Relaxed structures: MgYPd

The outermost plane of Y on both faces of a (001) film of MgYPd was replaced by La, Yb or Lu. The film has 18 atoms in its cell. They relaxed, at the in-plane lattice that an earlier step gave it.

A (001) film of MgYPd, about 13 Å thick (on the ordered crystal's own axes), relaxed in PBEsol:
18
Lattice="7.0793 0 0 0 4.1691 0 0 0 24.6161" pbc="T T F"
Y 3.51 3.127 6.677
Pd 5.271 1.042 7.229
Mg 0.969 1.042 7.427
Mg 6.207 3.127 8.587
Pd 1.857 3.127 9.006
Y 3.844 1.042 9.606
Y 0.283 1.042 10.8
Pd 5.344 3.127 11.275
Mg 2.569 3.127 11.778
Mg 4.51 1.042 12.838
Pd 1.736 1.042 13.341
Y 6.796 3.127 13.816
Y 3.235 3.127 15.011
Pd 5.222 1.042 15.61
Mg 0.872 1.042 16.029
Mg 6.11 3.127 17.189
Pd 1.809 3.127 17.387
Y 3.57 1.042 17.939

A (001) film of MgYPd, about 13 Å thick (on the ordered crystal's own axes), with La for the outermost Y, relaxed in PBEsol:
18
Lattice="7.0793 0 0 0 4.1691 0 0 0 24.2617" pbc="T T F"
La 3.447 3.127 6.287
Pd 5.239 1.042 7.052
Mg 0.91 1.042 7.238
Mg 6.18 3.127 8.405
Pd 1.838 3.127 8.833
Y 3.815 1.042 9.433
Y 0.273 1.042 10.608
Pd 5.332 3.127 11.104
Mg 2.561 3.127 11.605
Mg 4.518 1.042 12.657
Pd 1.747 1.042 13.158
Y 6.807 3.127 13.654
Y 3.264 3.127 14.829
Pd 5.242 1.042 15.428
Mg 0.899 1.042 15.857
Mg 6.169 3.127 17.023
Pd 1.84 3.127 17.21
La 3.632 1.042 17.975

A (001) film of MgYPd, about 13 Å thick (on the ordered crystal's own axes), with Yb for the outermost Y, relaxed in PBEsol:
18
Lattice="7.0793 0 0 0 4.1691 0 0 0 24.2617" pbc="T T F"
Yb 3.544 3.127 6.449
Pd 5.351 1.042 7.091
Mg 1.007 1.042 7.319
Mg 6.217 3.127 8.409
Pd 1.84 3.127 8.878
Y 3.844 1.042 9.41
Y 0.284 1.042 10.61
Pd 5.323 3.127 11.085
Mg 2.567 3.127 11.605
Mg 4.512 1.042 12.656
Pd 1.756 1.042 13.177
Y 6.795 3.127 13.652
Y 3.235 3.127 14.851
Pd 5.239 1.042 15.384
Mg 0.862 1.042 15.852
Mg 6.072 3.127 16.943
Pd 1.728 3.127 17.171
Yb 3.535 1.042 17.813

A (001) film of MgYPd, about 13 Å thick (on the ordered crystal's own axes), with Lu for the outermost Y, relaxed in PBEsol:
18
Lattice="7.0793 0 0 0 4.1691 0 0 0 24.2617" pbc="T T F"
Lu 3.525 3.127 6.602
Pd 5.256 1.042 7.04
Mg 0.978 1.042 7.265
Mg 6.217 3.127 8.412
Pd 1.863 3.127 8.821
Y 3.859 1.042 9.441
Y 0.287 1.042 10.624
Pd 5.344 3.127 11.097
Mg 2.569 3.127 11.597
Mg 4.51 1.042 12.664
Pd 1.735 1.042 13.164
Y 6.792 3.127 13.637
Y 3.221 3.127 14.821
Pd 5.217 1.042 15.441
Mg 0.863 1.042 15.85
Mg 6.101 3.127 16.997
Pd 1.824 3.127 17.221
Lu 3.554 1.042 17.66
